Relaxed structures: PdNiCuIn2

The amount of Ag in PdNiCuIn2 was varied, by putting it in place of one Pd atom (next to 4 Cu, 4 In and 3 Ni) in cells of 30 and 20 atoms. In each cell the atoms and the lattice relaxed.

PdNiCuIn2 (P3m1), relaxed in r2SCAN:
{"group": "P3m1", "cell": {"a": 4.312, "c": 10.613}, "sites": [["Cu", "1a", 0, 0, 0.1702], ["Cu", "1b", "1/3", "2/3", 0.5092], ["In", "1a", 0, 0, 0.67], ["In", "1b", "1/3", "2/3", 0.0106], ["In", "1c", "2/3", "1/3", 0.3245], ["In", "1c", "2/3", "1/3", 0.8193], ["Ni", "1a", 0, 0, 0.9266], ["Ni", "1c", "2/3", "1/3", 0.5692], ["Pd", "1a", 0, 0, 0.4225], ["Pd", "1c", "2/3", "1/3", 0.078]]}

PdNiCuIn2 (P3m1), relaxed in PBEsol:
{"group": "P3m1", "cell": {"a": 4.286, "c": 10.564}, "sites": [["Cu", "1a", 0, 0, 0.1711], ["Cu", "1b", "1/3", "2/3", 0.5094], ["In", "1a", 0, 0, 0.6705], ["In", "1b", "1/3", "2/3", 0.0109], ["In", "1c", "2/3", "1/3", 0.3236], ["In", "1c", "2/3", "1/3", 0.8188], ["Ni", "1a", 0, 0, 0.9272], ["Ni", "1c", "2/3", "1/3", 0.5681], ["Pd", "1a", 0, 0, 0.4233], ["Pd", "1c", "2/3", "1/3", 0.0771]]}

PdNiCuIn2 (P3m1), relaxed in r2SCAN+rVV10:
{"group": "P3m1", "cell": {"a": 4.29, "c": 10.575}, "sites": [["Cu", "1a", 0, 0, 0.1707], ["Cu", "1b", "1/3", "2/3", 0.5094], ["In", "1a", 0, 0, 0.6702], ["In", "1b", "1/3", "2/3", 0.0101], ["In", "1c", "2/3", "1/3", 0.3242], ["In", "1c", "2/3", "1/3", 0.8192], ["Ni", "1a", 0, 0, 0.9266], ["Ni", "1c", "2/3", "1/3", 0.569], ["Pd", "1a", 0, 0, 0.4226], ["Pd", "1c", "2/3", "1/3", 0.0781]]}

PdNiCuIn2 (P3m1), relaxed in HSE06:
{"group": "P3m1", "cell": {"a": 4.339, "c": 10.622}, "sites": [["Cu", "1a", 0, 0, 0.1687], ["Cu", "1b", "1/3", "2/3", 0.509], ["In", "1a", 0, 0, 0.6696], ["In", "1b", "1/3", "2/3", 0.0098], ["In", "1c", "2/3", "1/3", 0.3266], ["In", "1c", "2/3", "1/3", 0.82], ["Ni", "1a", 0, 0, 0.9247], ["Ni", "1c", "2/3", "1/3", 0.5718], ["Pd", "1a", 0, 0, 0.422], ["Pd", "1c", "2/3", "1/3", 0.0778]]}

PdNiCuIn2 (P3m1), relaxed in HSE03:
{"group": "P3m1", "cell": {"a": 4.342, "c": 10.637}, "sites": [["Cu", "1a", 0, 0, 0.169], ["Cu", "1b", "1/3", "2/3", 0.509], ["In", "1a", 0, 0, 0.6694], ["In", "1b", "1/3", "2/3", 0.01], ["In", "1c", "2/3", "1/3", 0.3264], ["In", "1c", "2/3", "1/3", 0.82], ["Ni", "1a", 0, 0, 0.9246], ["Ni", "1c", "2/3", "1/3", 0.5717], ["Pd", "1a", 0, 0, 0.4221], ["Pd", "1c", "2/3", "1/3", 0.0777]]}

Ag substituting for Pd (next to 4 Cu, 4 In and 3 Ni) in PdNiCuIn2 (P3m1), 16.7% Ag, relaxed in r2SCAN:
{"group": "P31m", "cell": {"a": 7.489, "c": 10.632}, "sites": [["Ag", "1a", 0, 0, 0.5859], ["Cu", "1a", 0, 0, 0.8349], ["Cu", "2b", "1/3", "2/3", 0.8295], ["Cu", "3c", 0, 0.6665, 0.4847], ["In", "1a", 0, 0, 0.3312], ["In", "2b", "1/3", "2/3", 0.3274], ["In", "3c", 0, 0.3315, 0.1814], ["In", "3c", 0, 0.3512, 0.6782], ["In", "3c", 0, 0.6658, 0.9886], ["Ni", "1a", 0, 0, 0.0746], ["Ni", "2b", "1/3", "2/3", 0.0731], ["Ni", "3c", 0, 0.3332, 0.4318], ["Pd", "2b", "1/3", "2/3", 0.5733], ["Pd", "3c", 0, 0.3323, 0.9243]]}

Ag substituting for Pd (next to 4 Cu, 4 In and 3 Ni) in PdNiCuIn2 (P3m1), 16.7% Ag, relaxed in PBEsol:
{"group": "P31m", "cell": {"a": 7.444, "c": 10.577}, "sites": [["Ag", "1a", 0, 0, 0.5845], ["Cu", "1a", 0, 0, 0.8336], ["Cu", "2b", "1/3", "2/3", 0.8285], ["Cu", "3c", 0, 0.6665, 0.4852], ["In", "1a", 0, 0, 0.3306], ["In", "2b", "1/3", "2/3", 0.327], ["In", "3c", 0, 0.3317, 0.1818], ["In", "3c", 0, 0.3494, 0.6791], ["In", "3c", 0, 0.666, 0.988], ["Ni", "1a", 0, 0, 0.0737], ["Ni", "2b", "1/3", "2/3", 0.0724], ["Ni", "3c", 0, 0.3335, 0.4328], ["Pd", "2b", "1/3", "2/3", 0.5729], ["Pd", "3c", 0, 0.3326, 0.9251]]}

Ag substituting for Pd (next to 4 Cu, 4 In and 3 Ni) in PdNiCuIn2 (P3m1), 16.7% Ag, relaxed in r2SCAN+rVV10:
{"group": "P31m", "cell": {"a": 7.45, "c": 10.592}, "sites": [["Ag", "1a", 0, 0, 0.5852], ["Cu", "1a", 0, 0, 0.834], ["Cu", "2b", "1/3", "2/3", 0.829], ["Cu", "3c", 0, 0.6666, 0.4849], ["In", "1a", 0, 0, 0.3308], ["In", "2b", "1/3", "2/3", 0.3273], ["In", "3c", 0, 0.3317, 0.1815], ["In", "3c", 0, 0.3499, 0.6785], ["In", "3c", 0, 0.6659, 0.9889], ["Ni", "1a", 0, 0, 0.0743], ["Ni", "2b", "1/3", "2/3", 0.0731], ["Ni", "3c", 0, 0.3334, 0.432], ["Pd", "2b", "1/3", "2/3", 0.5734], ["Pd", "3c", 0, 0.3324, 0.9243]]}

Ag substituting for Pd (next to 4 Cu, 4 In and 3 Ni) in PdNiCuIn2 (P3m1), 16.7% Ag, relaxed in HSE06:
{"group": "P31m", "cell": {"a": 7.536, "c": 10.645}, "sites": [["Ag", "1a", 0, 0, 0.5849], ["Cu", "1a", 0, 0, 0.8356], ["Cu", "2b", "1/3", "2/3", 0.8305], ["Cu", "3c", 0, 0.6661, 0.4849], ["In", "1a", 0, 0, 0.3301], ["In", "2b", "1/3", "2/3", 0.3281], ["In", "3c", 0, 0.3316, 0.1809], ["In", "3c", 0, 0.3535, 0.6768], ["In", "3c", 0, 0.6652, 0.9894], ["Ni", "1a", 0, 0, 0.0755], ["Ni", "2b", "1/3", "2/3", 0.0751], ["Ni", "3c", 0, 0.3324, 0.4295], ["Pd", "2b", "1/3", "2/3", 0.5737], ["Pd", "3c", 0, 0.3319, 0.925]]}

Ag substituting for Pd (next to 4 Cu, 4 In and 3 Ni) in PdNiCuIn2 (P3m1), 16.7% Ag, relaxed in HSE03:
{"group": "P31m", "cell": {"a": 7.542, "c": 10.657}, "sites": [["Ag", "1a", 0, 0, 0.5848], ["Cu", "1a", 0, 0, 0.8354], ["Cu", "2b", "1/3", "2/3", 0.8303], ["Cu", "3c", 0, 0.6659, 0.4849], ["In", "1a", 0, 0, 0.3301], ["In", "2b", "1/3", "2/3", 0.3282], ["In", "3c", 0, 0.3317, 0.1809], ["In", "3c", 0, 0.3531, 0.6769], ["In", "3c", 0, 0.6654, 0.9892], ["Ni", "1a", 0, 0, 0.0756], ["Ni", "2b", "1/3", "2/3", 0.0751], ["Ni", "3c", 0, 0.3324, 0.4295], ["Pd", "2b", "1/3", "2/3", 0.5738], ["Pd", "3c", 0, 0.3321, 0.925]]}

Ag substituting for Pd (next to 4 Cu, 4 In and 3 Ni) in PdNiCuIn2 (P3m1), 25% Ag, relaxed in r2SCAN:
20
Lattice="4.3319 0 0 -2.1659 3.7515 0 0 0 21.2335" pbc="T T T"
In 0 2.501 0.109
Pd 2.166 1.251 0.747
Cu 0 0 1.783
In 2.166 1.251 3.358
Ag 0 0 4.501
Cu 0 2.501 5.609
Ni 2.166 1.251 6.044
In 0 0 7.174
In 2.166 1.251 8.722
Ni 0 0 9.866
In 0 2.501 10.743
Pd 2.166 1.251 11.454
Cu 0 0 12.42
In 2.166 1.251 14.06
Pd 0 0 15.083
Cu 0 2.501 16.003
Ni 2.166 1.251 16.64
In 0 0 17.707
In 2.166 1.251 19.279
Ni 0 0 20.418

Ag substituting for Pd (next to 4 Cu, 4 In and 3 Ni) in PdNiCuIn2 (P3m1), 25% Ag, relaxed in PBEsol:
20
Lattice="4.3052 0 0 -2.1526 3.7284 0 0 0 21.1272" pbc="T T T"
In 0 2.486 0.116
Pd 2.153 1.243 0.74
Cu 0 0 1.782
In 2.153 1.243 3.338
Ag 0 0 4.483
Cu 0 2.486 5.571
Ni 2.153 1.243 6.003
In 0 0 7.138
In 2.153 1.243 8.669
Ni 0 0 9.822
In 0 2.486 10.693
Pd 2.153 1.243 11.384
Cu 0 0 12.369
In 2.153 1.243 13.979
Pd 0 0 15.018
Cu 0 2.486 15.926
Ni 2.153 1.243 16.547
In 0 0 17.627
In 2.153 1.243 19.18
Ni 0 0 20.326

Ag substituting for Pd (next to 4 Cu, 4 In and 3 Ni) in PdNiCuIn2 (P3m1), 25% Ag, relaxed in r2SCAN+rVV10:
20
Lattice="4.309 0 0 -2.1545 3.7317 0 0 0 21.1544" pbc="T T T"
In 0 2.488 0.105
Pd 2.154 1.244 0.748
Cu 0 0 1.782
In 2.154 1.244 3.346
Ag 0 0 4.485
Cu 0 2.488 5.579
Ni 2.154 1.244 6.02
In 0 0 7.148
In 2.154 1.244 8.687
Ni 0 0 9.829
In 0 2.488 10.697
Pd 2.154 1.244 11.411
Cu 0 0 12.379
In 2.154 1.244 14.005
Pd 0 0 15.029
Cu 0 2.488 15.946
Ni 2.154 1.244 16.576
In 0 0 17.645
In 2.154 1.244 19.207
Ni 0 0 20.343

Ag substituting for Pd (next to 4 Cu, 4 In and 3 Ni) in PdNiCuIn2 (P3m1), 25% Ag, relaxed in HSE06:
20
Lattice="4.3578 0 0 -2.1789 3.7739 0 0 0 21.2686" pbc="T T T"
In 0 2.516 0.101
Pd 2.179 1.258 0.731
Cu 0 0 1.784
In 2.179 1.258 3.364
Ag 0 0 4.523
Cu 0 2.516 5.623
Ni 2.179 1.258 6.08
In 0 0 7.198
In 2.179 1.258 8.748
Ni 0 0 9.867
In 0 2.516 10.747
Pd 2.179 1.258 11.474
Cu 0 0 12.425
In 2.179 1.258 14.104
Pd 0 0 15.098
Cu 0 2.516 16.032
Ni 2.179 1.258 16.689
In 0 0 17.724
In 2.179 1.258 19.311
Ni 0 0 20.426

Ag substituting for Pd (next to 4 Cu, 4 In and 3 Ni) in PdNiCuIn2 (P3m1), 25% Ag, relaxed in HSE03:
20
Lattice="4.3615 0 0 -2.1808 3.7772 0 0 0 21.294" pbc="T T T"
In 0 2.518 0.101
Pd 2.181 1.259 0.733
Cu 0 0 1.785
In 2.181 1.259 3.367
Ag 0 0 4.526
Cu 0 2.518 5.63
Ni 2.181 1.259 6.086
In 0 0 7.205
In 2.181 1.259 8.758
Ni 0 0 9.878
In 0 2.518 10.765
Pd 2.181 1.259 11.487
Cu 0 0 12.443
In 2.181 1.259 14.12
Pd 0 0 15.118
Cu 0 2.518 16.05
Ni 2.181 1.259 16.71
In 0 0 17.745
In 2.181 1.259 19.334
Ni 0 0 20.451
